Relaxed structures: ScSb

In ScSb, every Sb atom was replaced by P or As. Each began in the structure of ScSb, and the atoms and the lattice relaxed within its symmetry.

ScSb (P63/mmc), relaxed in r2SCAN (VASP):
{"group": "P6_3/mmc", "cell": {"a": 4.162, "c": 6.955}, "sites": [["Sb", "2c", "1/3", "2/3", 0.25], ["Sc", "2a", 0, 0, 0]]}

ScSb (P63/mmc), relaxed in PBEsol (VASP):
{"group": "P6_3/mmc", "cell": {"a": 4.098, "c": 6.893}, "sites": [["Sb", "2c", "1/3", "2/3", 0.25], ["Sc", "2a", 0, 0, 0]]}

ScSb (P63/mmc), relaxed in OFR2 (VASP):
{"group": "P6_3/mmc", "cell": {"a": 4.121, "c": 6.898}, "sites": [["Sb", "2c", "1/3", "2/3", 0.25], ["Sc", "2a", 0, 0, 0]]}

ScSb (P63/mmc), relaxed in revTPSS (VASP):
{"group": "P6_3/mmc", "cell": {"a": 4.116, "c": 6.937}, "sites": [["Sb", "2c", "1/3", "2/3", 0.25], ["Sc", "2a", 0, 0, 0]]}

ScSb (P63/mmc), relaxed in HSE06 (VASP):
{"group": "P6_3/mmc", "cell": {"a": 4.152, "c": 6.925}, "sites": [["Sb", "2c", "1/3", "2/3", 0.25], ["Sc", "2a", 0, 0, 0]]}

ScP (P63/mmc), relaxed in r2SCAN (VASP):
{"group": "P6_3/mmc", "cell": {"a": 3.736, "c": 6.448}, "sites": [["P", "2c", "1/3", "2/3", 0.25], ["Sc", "2a", 0, 0, 0]]}

ScP (P63/mmc), relaxed in OFR2 (VASP):
{"group": "P6_3/mmc", "cell": {"a": 3.708, "c": 6.416}, "sites": [["P", "2c", "1/3", "2/3", 0.25], ["Sc", "2a", 0, 0, 0]]}

ScP (P63/mmc), relaxed in revTPSS (VASP):
{"group": "P6_3/mmc", "cell": {"a": 3.713, "c": 6.448}, "sites": [["P", "2c", "1/3", "2/3", 0.25], ["Sc", "2a", 0, 0, 0]]}

ScP (P63/mmc), relaxed in HSE06 (VASP):
{"group": "P6_3/mmc", "cell": {"a": 3.728, "c": 6.429}, "sites": [["P", "2c", "1/3", "2/3", 0.25], ["Sc", "2a", 0, 0, 0]]}

ScAs (P63/mmc), relaxed in r2SCAN (VASP):
{"group": "P6_3/mmc", "cell": {"a": 3.852, "c": 6.599}, "sites": [["As", "2c", "1/3", "2/3", 0.25], ["Sc", "2a", 0, 0, 0]]}

ScAs (P63/mmc), relaxed in OFR2 (VASP):
{"group": "P6_3/mmc", "cell": {"a": 3.818, "c": 6.559}, "sites": [["As", "2c", "1/3", "2/3", 0.25], ["Sc", "2a", 0, 0, 0]]}

ScAs (P63/mmc), relaxed in revTPSS (VASP):
{"group": "P6_3/mmc", "cell": {"a": 3.824, "c": 6.597}, "sites": [["As", "2c", "1/3", "2/3", 0.25], ["Sc", "2a", 0, 0, 0]]}

ScAs (P63/mmc), relaxed in HSE06 (VASP):
{"group": "P6_3/mmc", "cell": {"a": 3.845, "c": 6.581}, "sites": [["As", "2c", "1/3", "2/3", 0.25], ["Sc", "2a", 0, 0, 0]]}

ScAs (P63/mmc), held on the lattice of ScSb, relaxed in r2SCAN (VASP):
{"group": "P6_3/mmc", "cell": {"a": 4.162, "c": 6.955}, "sites": [["As", "2c", "1/3", "2/3", 0.25], ["Sc", "2a", 0, 0, 0]]}

ScAs (P63/mmc), held on the lattice of ScSb, relaxed in PBEsol (VASP):
{"group": "P6_3/mmc", "cell": {"a": 4.098, "c": 6.893}, "sites": [["As", "2c", "1/3", "2/3", 0.25], ["Sc", "2a", 0, 0, 0]]}

ScAs (P63/mmc), held on the lattice of ScSb, relaxed in OFR2 (VASP):
{"group": "P6_3/mmc", "cell": {"a": 4.121, "c": 6.898}, "sites": [["As", "2c", "1/3", "2/3", 0.25], ["Sc", "2a", 0, 0, 0]]}

ScAs (P63/mmc), held on the lattice of ScSb, relaxed in revTPSS (VASP):
{"group": "P6_3/mmc", "cell": {"a": 4.116, "c": 6.938}, "sites": [["As", "2c", "1/3", "2/3", 0.25], ["Sc", "2a", 0, 0, 0]]}

ScAs (P63/mmc), held on the lattice of ScSb, relaxed in HSE06 (VASP):
{"group": "P6_3/mmc", "cell": {"a": 4.152, "c": 6.926}, "sites": [["As", "2c", "1/3", "2/3", 0.25], ["Sc", "2a", 0, 0, 0]]}
